Orthorhombic HgSn3TeSe3 from first principles

This crystal was modelled from PbSn3Te4 (Cmmm) by replacing 75% of the Te by Se in an ordered pattern, then replacing Pb by Hg.

Method
r2SCAN: meta-GGA DFT (VASP), gave the structure
PBEsol: plane-wave DFT (VASP), relaxed for itself
PET-MAD-S 1.6: machine-learned potential, relaxed for itself

Computing times, on virtual CPUs of a shared Intel Xeon server
Method | k-points | One run
r2SCAN (VASP) | 5×5×9 | not given
r2SCAN (GPAW) | 5×5×9 | 2.4 min on 8 CPUs
PBEsol (VASP) | 5×5×9 | not given
MS-PBEl (VASP) | 5×5×9 | not given
HSE06 (VASP) | 3×3×5 | not given
PET-MAD-S 1.6 | n/a | under 1 s on 1 CPU
One run is the wall time to compute the 8-atom cell from scratch, at fixed geometry with those k-points, plus any analysis of its bands, orbitals and charges, which differs between methods.

A machine-learned potential finds that this structure, once disturbed, distorts and gains at least 6 meV per atom. The density of states is a broadened average over interpolated bands, and can be 20% or more from the value at the Fermi level itself.

Structure
The crystal is orthorhombic, Amm2 (No. 38), with a = 4.213 Å, b = 12.475 Å, c = 8.455 Å. Its sites are Sn 2a (0, 0, 0.493), 4e (1/2, 0.2432, 0.258); Se 2b (1/2, 0, 0.249), 4d (0, 0.2371, 0.484); Te 2b (1/2, 0, 0.760); Hg 2a (0, 0, 0.014).

Properties
Property | r2SCAN | PBEsol | PET-MAD-S 1.6
Formation energy (eV/atom) | −0.305 | −0.326 | −0.319
Volume per atom (Å³) | 27.77 | 26.56 | 27.96
Density of states at E_F (states/eV per atom) | 0.26 | 0.26 | n/a

It has no band gap in r2SCAN.

Stability
At 0 K, PET-MAD-S 1.6 finds a vibration that is very soft or unstable.